Zr2TiCo3Cu6 (Cmcm)

Zr2TiCo3Cu6 was built from ZrCoCu2 (I4/mmm) by replacing 33.3% of the Zr by Ti in an ordered pattern, then rearranging the Ti and Zr atoms into a pattern of space group Cmcm.

How was it computed?
We optimised the atoms and lattice with plane-wave r2SCAN in our DFT code, keeping the symmetry. We then ran the hybrid HSE06 (our DFT code) on the result. For comparison we relaxed it with PBEsol (our DFT code).

Computing times, on virtual CPUs of a shared AMD EPYC server
Method | k-points | One run
r2SCAN (our DFT code) | 7×5×5 | 3.2 min on 2 CPUs
r2SCAN (VASP) | 7×5×5 | not given
PBEsol (our DFT code) | 7×5×5 | 2.2 min on 2 CPUs
r2SCAN+rVV10 (our DFT code) | 7×5×5 | 2.7 min on 2 CPUs
MS-PBEl (VASP) | 7×5×5 | not given
HSE06 (our DFT code) | 7×5×5 | 2.3 min on 16 CPUs
One run is the wall time to compute the 24-atom cell from scratch, at fixed geometry with those k-points, plus any analysis of its bands, orbitals and charges, which differs between methods.

The properties listed below are for a state with no moment on Co. HSE06 tends to make a metal's bands too wide and its moments too large, so a GGA is often nearer to measurement. The density of states is a broadened average over interpolated bands, and can be 20% or more from the value at the Fermi level itself. The k-mesh alone can make changes of about 3% in the density of states, so its trend here is hardly resolved.

Where are the atoms?
{"space_group": "Cmcm (No. 63)", "abc_angstrom": [8.217, 15.005, 5.04], "angles": [90, 90, 90], "sites": [["Co", "4c", 0, 0.4177, 0.25], ["Co", "4c", 0, 0.0784, 0.25], ["Co", "4c", 0, 0.2453, 0.75], ["Cu", "16h", 0.255, 0.335, 0.0036], ["Cu", "8e", 0.2416, 0, 0], ["Ti", "4c", 0, 0.0824, 0.75], ["Zr", "4c", 0, 0.5841, 0.25], ["Zr", "4c", 0, 0.25, 0.25]]}

What does the calculation predict?
Property | r2SCAN | HSE06 | PBEsol
Formation energy (eV/atom) | −0.094 | n/a | −0.183
Volume per atom (Å³) | 12.95 | n/a | 12.74
Density of states within 0.4 eV of E_F (states/eV per atom) | 0.36 | 0.26 | 0.37

It has no band gap in r2SCAN. It has none in HSE06 either.

What is known of its stability?
At 0 K, the machine-learned potential SevenNet-l3i5 finds no imaginary vibration in a supercell of 48 atoms.